Relaxed structures: TiMo

Films of TiMo with (001) faces were cut to different thicknesses. Each has the bulk's composition, and bare surfaces. Indices refer to the conventional cell of the ordered crystal (P21/m). On the cubic axes of the simpler crystal in which Ti and Mo aren't told apart, (001) is of the type {211}. The in-plane lattice was held at the bulk's, and all atoms relaxed.

TiMo (P21/m), relaxed in PBE (VASP):
{"group": "P2_1/m", "cell": {"a": 2.801, "b": 4.529, "c": 5.181, "beta": 102.29}, "sites": [["Mo", "2e", 0.1044, 0.25, 0.3803], ["Ti", "2e", 0.352, 0.75, 0.1266]]}

The (001) surface of TiMo (P21/m), 5.1 Å film, relaxed in PBE (VASP):
4
Lattice="2.8004 0 0 0 4.5301 0 0 0 16.7802" pbc="T T F"
Ti 1.744 1.133 6.652
Mo 0.097 3.398 7.809
Mo 1.007 1.133 8.971
Ti 2.16 3.398 10.128

The (001) surface of TiMo (P21/m), 10.1 Å film, relaxed in PBE (VASP):
8
Lattice="2.8004 0 0 0 4.5301 0 0 0 21.8425" pbc="T T F"
Ti 1.8 1.133 6.663
Mo 0.126 3.398 7.789
Mo 0.981 1.133 8.987
Ti 1.943 3.398 10.313
Ti 0.265 1.133 11.529
Mo 1.226 3.398 12.856
Mo 2.081 1.133 14.054
Ti 0.407 3.398 15.179

The (001) surface of TiMo (P21/m), 15.2 Å film, relaxed in PBE (VASP):
12
Lattice="2.8004 0 0 0 4.5301 0 0 0 26.9048" pbc="T T F"
Ti 1.795 1.133 6.666
Mo 0.134 3.398 7.802
Mo 0.992 1.133 8.988
Ti 1.953 3.398 10.314
Ti 0.271 1.133 11.553
Mo 1.231 3.398 12.844
Mo 2.08 1.133 14.061
Ti 0.24 3.398 15.351
Ti 1.358 1.133 16.591
Mo 2.319 3.398 17.917
Mo 0.377 1.133 19.102
Ti 1.516 3.398 20.238

The (001) surface of TiMo (P21/m), 20.2 Å film, relaxed in PBE (VASP):
16
Lattice="2.8004 0 0 0 4.5301 0 0 0 31.9671" pbc="T T F"
Ti 1.79 1.133 6.666
Mo 0.128 3.398 7.801
Mo 0.988 1.133 8.988
Ti 1.953 3.398 10.31
Ti 0.272 1.133 11.552
Mo 1.243 3.398 12.846
Mo 2.089 1.133 14.062
Ti 0.255 3.398 15.341
Ti 1.359 1.133 16.626
Mo 2.325 3.398 17.905
Mo 0.371 1.133 19.121
Ti 1.342 3.398 20.415
Ti 2.461 1.133 21.657
Mo 0.626 3.398 22.979
Mo 1.486 1.133 24.166
Ti 2.625 3.398 25.301
